Monoclinic HfZrSe2Te2 from first principles

The starting structure is that of HfSe2 (P-3m1), with half of the Hf replaced by Zr and half of the Se replaced by Te in one ordered arrangement.

PBE+D3(BJ): plane-wave DFT (GPAW), gave the structure

Computing times, on virtual CPUs of a shared server
Method | k-points | One run
PBE+D3(BJ) (GPAW) | 6×10×6 | 4.4 min on 8 CPUs
One run is the wall time to compute the 6-atom cell from scratch, at fixed geometry with those k-points, plus any analysis of its bands, orbitals and charges, which differs between methods.

The density of states is a broadened average over interpolated bands, and can be 20% or more from the value at the Fermi level itself. The k-mesh alone can make changes of about 3% in the density of states, so its trend here is hardly resolved.

The crystal is monoclinic (Pm). Its primitive cell in fractional coordinates:
a, b, c = 6.347, 3.792, 6.58 Å; α, β, γ = 90°, 90.06°, 90°
Se 0.7407 0 0.6699
Se 0.7426 0.5 0.1638
Zr 0.98 0.5 0.5
Te 0.2772 0.5 0.8341
Te 0.2777 0 0.3325
Hf 0.9817 0 0.9996

Formation energy (eV/atom): PBE+D3(BJ) gives −1.096
Volume per atom (Å³): PBE+D3(BJ) gives 26.39
Density of states at E_F (states/eV per atom): PBE+D3(BJ) gives 0.22

It has no band gap in PBE+D3(BJ), and the states at the Fermi level are mainly Zr d, Hf d and Te p.